Crystal record: InAsSTe2 (Imm2)

InAsSTe2 was built from BiSbSTe2 (Imm2; itself made from Sb2Te3 by substitution) by replacing Bi by In, then replacing Sb by As.

Method
VASP relaxed the cell in PBEsol, with PBE PAW potentials (S, As, In_d, Te), a 450 eV cutoff, Gaussian smearing of 0.1 eV. That geometry also served for the hybrid HSE06 (VASP). A copy was also relaxed with the machine-learned potential MACE-MPA-0.

Computing times, on virtual CPUs of a shared Intel Xeon server
Method | k-points | One run
PBEsol (VASP) | 8×8×8 | 3.2 min on 4 CPUs
r2SCAN (VASP) | 8×8×8 | 6.4 min on 4 CPUs
OFR2 (VASP) | 8×8×8 | 3.7 min on 4 CPUs
HSE06 (VASP) | 8×8×8 | 2.6 h on 16 CPUs
MACE-MPA-0 | n/a | under 1 s on 1 CPU
One run is the wall time to compute the 10-atom cell from scratch, at fixed geometry with those k-points, plus any analysis of its bands, orbitals and charges, which differs between methods. HSE06 (VASP) takes its exact exchange from every second k-point along each axis.

A machine-learned potential finds that this structure, once disturbed, distorts and gains at least 34 meV per atom. The formation energy's elemental references include the S8 molecule. HSE06 tends to make a metal's bands too wide and its moments too large, so a GGA is often nearer to measurement. The density of states is a broadened average over interpolated bands, and can be 20% or more from the value at the Fermi level itself.

Structure
Orthorhombic, Imm2 (No. 44), with a = 3.996 Å, b = 5.816 Å, c = 22.422 Å
S 2a (0, 0, 0.2970), 2a (0, 0, 0.7073)
As 2b (1/2, 0, 0.3864), 2b (0, 1/2, 0.2969)
Te 2a (0, 0, 0.8815), 2a (0, 0, 0.1179), 2a (0, 0, 0.4739), 2b (0, 1/2, 0.4966)
In 2b (0, 1/2, 0.1272), 2b (1/2, 0, 0.2153)

Stability
At 0 K, MACE-MPA-0 finds it unstable, with imaginary vibration at the zone centre (down to 142i cm⁻¹).

Properties
Property | Method and value
Formation energy (eV/atom) | PBEsol gives −0.059, MACE-MPA-0 gives −0.054
Volume per atom (Å³) | PBEsol gives 26.05, MACE-MPA-0 gives 28.56
Density of states at E_F (states/eV per atom) | PBEsol gives 0.38, HSE06 gives 0.24

It has no band gap in PBEsol, and the states at the Fermi level are mainly Te p and As p. It has none in HSE06 either. With 10×10×10 k-points in place of 8×8×8, PBEsol gives a density of states at E_F of 0.42 states/eV per atom.